Computed properties of Hf4NiSn (P4/mcc)

The starting structure is a calculated one from the Alexandria database (agm003752842).

We optimised the atoms and lattice with plane-wave r2SCAN in our DFT code, keeping the symmetry. We then ran the hybrid HSE06 (our DFT code) on the result. For comparison we relaxed it with PBEsol (our DFT code) and the machine-learned potential SevenNet-0.

Computing times, on virtual CPUs of a shared AMD EPYC server
Method | k-points | One run
r2SCAN (our DFT code) | 5×5×6 | 89 s on 1 CPU
r2SCAN (VASP) | 5×5×6 | not given
PBEsol (our DFT code) | 5×5×6 | 53 s on 1 CPU
r2SCAN-L (VASP) | 5×5×6 | not given
r2SCAN+rVV10 (our DFT code) | 5×5×6 | 57 s on 1 CPU
HSE06 (our DFT code) | 5×5×6 | 76 s on 12 CPUs
SevenNet-0 | n/a | under 1 s on 1 CPU
One run is the wall time to compute the 12-atom cell from scratch, at fixed geometry with those k-points, plus any analysis of its bands, orbitals and charges, which differs between methods.

The properties listed below are for a state with no moment on Ni. HSE06 tends to make a metal's bands too wide and its moments too large, so a GGA is often nearer to measurement. The density of states is a broadened average over interpolated bands, and can be 20% or more from the value at the Fermi level itself.

Tetragonal, P4/mcc (No. 124), with a = 6.644 Å, c = 5.474 Å
Ni 2a (0, 0, 1/4)
Sn 2c (1/2, 1/2, 1/4)
Hf 8m (0.139, 0.323, 0)

Property | r2SCAN | HSE06 | PBEsol | SevenNet-0
Formation energy (eV/atom) | −0.298 | n/a | −0.315 | −0.296
Volume per atom (Å³) | 20.13 | n/a | 19.66 | 20.49
Bulk modulus (GPa) | n/a | n/a | 127 | 108
Density of states within 0.4 eV of E_F (states/eV per atom) | 1.00 | 0.75 | 1.08 | n/a
Shear modulus (GPa) | n/a | n/a | 45 | 20
Debye temperature from elasticity (K) | n/a | n/a | 235 | 159
Highest phonon at Γ (cm⁻¹) | n/a | n/a | 264 | 256

It has no band gap in r2SCAN, and the states at the Fermi level are mainly Hf d. It has none in HSE06 either.

At 0 K, PBEsol finds no imaginary vibration at the zone centre.